Computed properties of BiGaO3 (R-3c)

This crystal was modelled from LaGaO3 (R3c) by relaxing it anew from a structure of space group R3c, then replacing La by Bi.

Structure relaxed by PBE in the program VASP. Also run on that structure: the hybrid HSE06@PBE (GPAW) and r2SCAN+D3(BJ) (GPAW). Relaxed separately: the machine-learned potential SevenNet-0.

Computing times, on virtual CPUs of a shared server
Method | k-points | One run
PBE (VASP) | 5×5×5 | not given
r2SCAN+D3(BJ) (GPAW) | 5×5×5 | 5.3 min on 2 CPUs
HSE06@PBE (GPAW) | 3×3×3 | 1.8 min on 2 CPUs
HSE06 (VASP) | 3×3×3 | not given
SevenNet-0 | n/a | under 1 s on 1 CPU
One run is the wall time to compute the 10-atom cell from scratch, at fixed geometry with those k-points, plus any analysis of its bands, orbitals and charges, which differs between methods.

A machine-learned potential finds that this structure, once disturbed, distorts and gains at least 36 meV per atom. The HSE06@PBE k-mesh misses a band edge, which was reached by a step of 0.74 eV along the PBE bands. Spin-orbit coupling is left out of the properties listed below, though the crystal holds Bi. In PBE, the valence edge lies off the points of symmetry and was only roughly located, which at times puts the hole mass 10% or more off.

Property | Method and value
Band gap (eV) | PBE gives 2.44, HSE06@PBE gives 3.63, r2SCAN+D3(BJ) gives 2.79
Formation energy (eV/atom) | PBE gives −1.436, SevenNet-0 gives −1.485
Volume per atom (Å³) | PBE gives 12.07, SevenNet-0 gives 11.96
Harmonic-mean hole mass (m_e) | PBE gives 1.03, r2SCAN+D3(BJ) gives 1.02
Highest TO phonon at Γ (cm⁻¹) | SevenNet-0 gives 651

In PBE the gap is indirect; the valence edge is mainly O p; the conduction edge is mainly Bi p.

At 0 K, local-orbital PBE+D3 in the program SIESTA finds it unstable, with imaginary vibration at the zone centre (down to 131i cm⁻¹).

The crystal is trigonal, R-3c (No. 167, hexagonal axes), with a = 5.596 Å, c = 13.355 Å. Its sites are O 18e (0, 0.5793, 1/4); Ga 6b (0, 0, 0); Bi 6a (0, 0, 1/4). Ga has 6 O at 2.01 Å; Bi has 3 O at 2.35 Å.